Crystal record: NiNbO4 (C2/m)

The starting structure is a calculated one from the Alexandria database (agm002173598).

How was it computed?
The geometry is from r2SCAN (our DFT code, 500 eV cutoff) under symmetry constraints. Single-point runs followed with the hybrid HSE06 (our DFT code). Values from PBEsol (our DFT code) follow a separate relaxation.

Computing times, on virtual CPUs of a shared AMD EPYC server
Method | k-points | One run
r2SCAN (our DFT code) | 9×9×6 | 2.1 min on 1 CPU
r2SCAN (VASP) | 9×9×6 | not given
PBEsol (our DFT code) | 9×9×6 | 70 s on 1 CPU
r2SCAN+rVV10 (our DFT code) | 9×9×6 | 85 s on 1 CPU
HSE06 (our DFT code) | 9×9×6 | 68 s on 12 CPUs
HSE03 (our DFT code) | 9×9×6 | 89 s on 12 CPUs
One run is the wall time to compute the 12-atom cell from scratch, at fixed geometry with those k-points, plus any analysis of its bands, orbitals and charges, which differs between methods.

The properties listed below are for a state with no moment on Ni. HSE06 tends to make a metal's bands too wide and its moments too large, so a GGA is often nearer to measurement. The density of states is a broadened average over interpolated bands, and can be 20% or more from the value at the Fermi level itself.

Where are the atoms?
data_NiNbO4
_symmetry_space_group_name_H-M 'C2/m'
_symmetry_Int_Tables_number 12
_cell_length_a 11.878
_cell_length_b 3.931
_cell_length_c 6.414
_cell_angle_alpha 90
_cell_angle_beta 107.15
_cell_angle_gamma 90
loop_
_atom_site_label
_atom_site_fract_x
_atom_site_fract_y
_atom_site_fract_z
O1 0.0575 0 0.3626
O2 0.1454 0 0.0248
O3 0.2648 0 0.6351
O4 0.3616 0 0.3
Ni1 0.2067 0 0.3254
Nb1 0.1072 0 0.7341

What is known of its stability?
At 0 K, PBEsol finds no imaginary vibration at the zone centre.

What does the calculation predict?
Property | Method and value
Formation energy (eV/atom) | r2SCAN gives −2.044, PBEsol gives −1.881
Volume per atom (Å³) | r2SCAN gives 11.92, PBEsol gives 11.85
Bulk modulus (GPa) | PBEsol gives 174
Density of states within 0.4 eV of E_F (states/eV per atom) | r2SCAN gives 0.37, HSE06 gives 0.09, PBEsol gives 0.39
Shear modulus (GPa) | PBEsol gives 59
Debye temperature from elasticity (K) | PBEsol gives 502

It has no band gap in r2SCAN, and the states at the Fermi level are mainly Ni d and O p. It has none in HSE06 or HSE03 either. The machine-learned potential MACE-MPA-0 disagrees on the shear modulus, giving 38 GPa. PBEsol+DMFT in the program w2dynamics has no result, as its self-consistent loop didn't settle.